Crystal record: Mn2Fe2Co (R3m)

The starting structure is that of Fe (Fm-3m), with 1/5 of the Fe replaced by Co and 2/5 of the Fe replaced by Mn in one ordered arrangement.

Structure relaxed by PBEsol in a DFT program. Also run on that structure: the hybrid HSE06. Relaxed separately: the machine-learned potential SevenNet-l3i5 and r2SCAN.

Computing times, on virtual CPUs of a shared AMD EPYC server
Method | k-points | One run
PBEsol | 17×17×17 | 2.7 min on 1 CPU
r2SCAN | 17×17×17 | 2.7 min on 1 CPU
HSE06 | 16×16×16 | 91 s on 16 CPUs
HISS | 16×16×16 | 1.9 min on 16 CPUs
SevenNet-l3i5 | n/a | under 1 s on 1 CPU
PBEsol+DMFT (w2dynamics) | 16×16×16 | not given
One run is the wall time to compute the 5-atom cell from scratch, at fixed geometry with those k-points, plus any analysis of its bands, orbitals and charges, which differs between methods. DMFT's k-points and times are for primitive cells, which can have fewer atoms, and one run covers its bands and all the iterations of its loop.

The properties listed below are for a state with no moment on Co, Fe or Mn. Bulk Mn2Fe2Co was computed without spin, since parallel spins gain little or nothing in it. At its relaxed geometry under PBEsol, an antiparallel start keeps its moments and ends about 10 meV per magnetic atom lower, which may be the k-mesh's error, so whether it is magnetic is left open. The formation energy's elemental references include antiferromagnetic fcc Mn. HSE06 tends to make a metal's bands too wide and its moments too large, so a GGA is often nearer to measurement. The density of states is a broadened average over interpolated bands, and can be 20% or more from the value at the Fermi level itself.

Trigonal, R3m (No. 160, hexagonal axes), with a = 2.420 Å, c = 29.730 Å
Mn 3a (0, 0, 0.8001), 3a (0, 0, 0.2001)
Fe 3a (0, 0, 0.9993), 3a (0, 0, 0.6009)
Co 3a (0, 0, 0.3996)

At 0 K, PBEsol finds no imaginary vibration at the zone centre. In PBEsol it is unstable against its elements.

Property | Method and value
Formation energy (eV/atom) | PBEsol gives 0.040, SevenNet-l3i5 gives 0.022, r2SCAN gives 0.588
Volume per atom (Å³) | PBEsol gives 10.05, SevenNet-l3i5 gives 10.79, r2SCAN gives 10.12
Bulk modulus (GPa) | PBEsol gives 310, SevenNet-l3i5 gives 303, r2SCAN gives 309
Density of states at E_F (states/eV per atom) | PBEsol gives 1.54, HSE06 gives 0.95, r2SCAN gives 1.50
Shear modulus (GPa) | PBEsol gives 168, SevenNet-l3i5 gives 102, r2SCAN gives 157
Debye temperature from elasticity (K) | PBEsol gives 653, SevenNet-l3i5 gives 522, r2SCAN gives 634

It has no band gap in PBEsol, and the states at the Fermi level are mainly Fe d and Mn d. It has none in HSE06 or HISS either. The force field MEAM disagrees on the bulk modulus, giving 165 GPa. Dynamical mean-field theory (PBEsol+DMFT in w2dynamics; U = 7.3 eV and J = 0.88 eV on Co d; U = 6.6 eV and J = 0.82 eV on Fe d; U = 6 eV and J = 0.76 eV on Mn d) describes the paramagnet at 600 K. Such results depend on U and J. The paramagnet is a Fermi liquid. It has a mass enhancement of 1.8 and unscreened d moments of up to 0.7 μB.